Relaxed structures: Co5Ni2Ge4

One point defect at a time was put into Co5Ni2Ge4: Ge-on-Co antisite (next to 1 Co, 6 Ge and 4 Ni); Ni vacancy (14-fold site); Co-on-Ni antisite (14-fold site). The perfect cell has 33 atoms. Its lattice was held, and the atoms relaxed.

A neutral Ge-on-Co antisite (next to 1 Co, 6 Ge and 4 Ni) in Co5Ni2Ge4 (P3m1), 33-atom cell, spin-polarized, relaxed in r2SCAN:
{"group": "P31m", "cell": {"a": 6.852, "c": 9.899}, "sites": [["Co", "1a", 0, 0, 0.1276], ["Co", "1a", 0, 0, 0.3749], ["Co", "2b", "1/3", "2/3", 0.1192], ["Co", "2b", "1/3", "2/3", 0.3712], ["Co", "2b", "1/3", "2/3", 0.882], ["Co", "3c", 0, 0.3322, 0.5054], ["Co", "3c", 0, 0.6775, 0.2341], ["Ge", "1a", 0, 0, 0.8904], ["Ge", "3c", 0, 0.3439, 0.2557], ["Ge", "3c", 0, 0.3652, 0.7447], ["Ge", "3c", 0, 0.6273, 0.0011], ["Ge", "3c", 0, 0.6669, 0.4879], ["Ni", "1a", 0, 0, 0.6251], ["Ni", "2b", "1/3", "2/3", 0.6281], ["Ni", "3c", 0, 0.7004, 0.7646]]}

A neutral Ge-on-Co antisite (next to 1 Co, 6 Ge and 4 Ni) in Co5Ni2Ge4 (P3m1), 33-atom cell, spin-polarized, relaxed in PBEsol:
{"group": "P31m", "cell": {"a": 6.785, "c": 9.798}, "sites": [["Co", "1a", 0, 0, 0.1259], ["Co", "1a", 0, 0, 0.372], ["Co", "2b", "1/3", "2/3", 0.1268], ["Co", "2b", "1/3", "2/3", 0.3724], ["Co", "2b", "1/3", "2/3", 0.8768], ["Co", "3c", 0, 0.3295, 0.5019], ["Co", "3c", 0, 0.6658, 0.2409], ["Ge", "1a", 0, 0, 0.8958], ["Ge", "3c", 0, 0.3307, 0.2461], ["Ge", "3c", 0, 0.3667, 0.7448], ["Ge", "3c", 0, 0.6142, 0.0041], ["Ge", "3c", 0, 0.6644, 0.4886], ["Ni", "1a", 0, 0, 0.6253], ["Ni", "2b", "1/3", "2/3", 0.6256], ["Ni", "3c", 0, 0.7023, 0.7662]]}

A neutral Ni vacancy (14-fold site) in Co5Ni2Ge4 (P3m1), 33-atom cell, spin-polarized, relaxed in r2SCAN:
{"group": "P31m", "cell": {"a": 6.852, "c": 9.899}, "sites": [["Co", "1a", 0, 0, 0.1205], ["Co", "1a", 0, 0, 0.3713], ["Co", "1a", 0, 0, 0.885], ["Co", "2b", "1/3", "2/3", 0.1185], ["Co", "2b", "1/3", "2/3", 0.3723], ["Co", "2b", "1/3", "2/3", 0.8813], ["Co", "3c", 0, 0.3329, 0.5286], ["Co", "3c", 0, 0.6655, 0.222], ["Ge", "3c", 0, 0.3325, 0.272], ["Ge", "3c", 0, 0.3351, 0.7722], ["Ge", "3c", 0, 0.6679, 0.9857], ["Ge", "3c", 0, 0.6685, 0.4836], ["Ni", "2b", "1/3", "2/3", 0.6278], ["Ni", "3c", 0, 0.6717, 0.7345]]}

A neutral Ni vacancy (14-fold site) in Co5Ni2Ge4 (P3m1), 33-atom cell, spin-polarized, relaxed in PBEsol:
{"group": "P31m", "cell": {"a": 6.785, "c": 9.798}, "sites": [["Co", "1a", 0, 0, 0.1172], ["Co", "1a", 0, 0, 0.3747], ["Co", "1a", 0, 0, 0.8792], ["Co", "2b", "1/3", "2/3", 0.1183], ["Co", "2b", "1/3", "2/3", 0.376], ["Co", "2b", "1/3", "2/3", 0.8742], ["Co", "3c", 0, 0.3256, 0.5313], ["Co", "3c", 0, 0.6641, 0.2373], ["Ge", "3c", 0, 0.3308, 0.2523], ["Ge", "3c", 0, 0.3406, 0.779], ["Ge", "3c", 0, 0.6621, 0.4811], ["Ge", "3c", 0, 0.6653, 0.9951], ["Ni", "2b", "1/3", "2/3", 0.6268], ["Ni", "3c", 0, 0.6795, 0.7273]]}

A neutral Co-on-Ni antisite (14-fold site) in Co5Ni2Ge4 (P3m1), 33-atom cell, spin-polarized, relaxed in r2SCAN:
{"group": "P31m", "cell": {"a": 6.852, "c": 9.899}, "sites": [["Co", "1a", 0, 0, 0.1194], ["Co", "1a", 0, 0, 0.3728], ["Co", "1a", 0, 0, 0.627], ["Co", "1a", 0, 0, 0.8812], ["Co", "2b", "1/3", "2/3", 0.12], ["Co", "2b", "1/3", "2/3", 0.3722], ["Co", "2b", "1/3", "2/3", 0.8844], ["Co", "3c", 0, 0.3366, 0.5176], ["Co", "3c", 0, 0.6675, 0.224], ["Ge", "3c", 0, 0.3286, 0.7622], ["Ge", "3c", 0, 0.334, 0.268], ["Ge", "3c", 0, 0.6656, 0.9897], ["Ge", "3c", 0, 0.67, 0.4878], ["Ni", "2b", "1/3", "2/3", 0.6284], ["Ni", "3c", 0, 0.6617, 0.7474]]}

A neutral Co-on-Ni antisite (14-fold site) in Co5Ni2Ge4 (P3m1), 33-atom cell, spin-polarized, relaxed in PBEsol:
{"group": "P31m", "cell": {"a": 6.785, "c": 9.798}, "sites": [["Co", "1a", 0, 0, 0.1185], ["Co", "1a", 0, 0, 0.3736], ["Co", "1a", 0, 0, 0.6267], ["Co", "1a", 0, 0, 0.8802], ["Co", "2b", "1/3", "2/3", 0.1201], ["Co", "2b", "1/3", "2/3", 0.3728], ["Co", "2b", "1/3", "2/3", 0.8835], ["Co", "3c", 0, 0.3351, 0.5071], ["Co", "3c", 0, 0.6666, 0.2387], ["Ge", "3c", 0, 0.3285, 0.7586], ["Ge", "3c", 0, 0.3331, 0.2521], ["Ge", "3c", 0, 0.6663, 0.9988], ["Ge", "3c", 0, 0.6691, 0.4905], ["Ni", "2b", "1/3", "2/3", 0.6278], ["Ni", "3c", 0, 0.6619, 0.7518]]}
